Tetragonal Rh3NiAl4 from first principles

The starting structure is a calculated one from the Alexandria database (agm005945656).

How was it computed?
We optimised the atoms and lattice with plane-wave r2SCAN in our DFT code, keeping the symmetry. For comparison we relaxed it with the hybrid HSE06 (our DFT code) and PBEsol (our DFT code).

Computing times, on virtual CPUs of a shared AMD EPYC server
Method | k-points | One run
r2SCAN (our DFT code) | 13×13×3 | 32 s on 1 CPU
PBEsol (our DFT code) | 13×13×3 | 20 s on 1 CPU
LAK (VASP) | 13×13×3 | not given
HSE06 (our DFT code) | 11×11×3 | 38 s on 4 CPUs
PBEsol+DMFT (w2dynamics) | 14×14×4 | not given
One run is the wall time to compute the 8-atom cell from scratch, at fixed geometry with those k-points, plus any analysis of its bands, orbitals and charges, which differs between methods. DMFT's k-points and times are for primitive cells, which can have fewer atoms, and one run covers its bands and all the iterations of its loop.

The properties listed below are for a state with no moment on Ni. The resistivity is only the part that phonons cause in a perfect, ordered crystal, by the Boltzmann equation with harmonic phonons and no thermal expansion. In tests, half of 74 compounds measured 1.1 to 2 times r2SCAN's value, or 1.2 to 2.1 times PBEsol's, in part from their defects. A quarter measured more, carbides often several times as much, and a few about a third less than was computed. The mean over directions is the inverse of the mean conductivity, and is near a polycrystal's value. HSE06 tends to make a metal's bands too wide and its moments too large, so a GGA is often nearer to measurement.

Where are the atoms?
The crystal is tetragonal (P4/mmm). Its primitive cell in POSCAR format:
Rh3NiAl4
1.0
2.9688 0 0
0 2.9688 0
0 0 11.6734
Al Ni Rh
4 1 3
Direct
0.5 0.5 0.1163
0.5 0.5 0.8837
0.5 0.5 0.3716
0.5 0.5 0.6284
0 0 0
0 0 0.5
0 0 0.2439
0 0 0.7561

What does the calculation predict?
Property | r2SCAN | HSE06 | PBEsol
Formation energy (eV/atom) | −1.033 | −1.187 | −0.974
Volume per atom (Å³) | 12.86 | 12.77 | 12.80
Resistivity from phonons at 300 K (mean over directions), in μΩ cm | 8.10 | n/a | 9.50
Bulk modulus (GPa) | n/a | n/a | 202

It has no band gap in r2SCAN, and the states at the Fermi level are mainly Rh d and Ni d. It has none in HSE06 either. Dynamical mean-field theory (PBEsol+DMFT in w2dynamics; U = 8.5 eV and J = 0.93 eV on Ni d; U = 4.5 eV and J = 0.67 eV on Rh d) describes the paramagnet at 600 K. Such results depend on U and J. The paramagnet is a Fermi liquid. It has a mass enhancement of 1.1 and no large unscreened d moment.

What is known of its stability?
At 0 K, r2SCAN finds no imaginary vibration in a supercell of 256 atoms.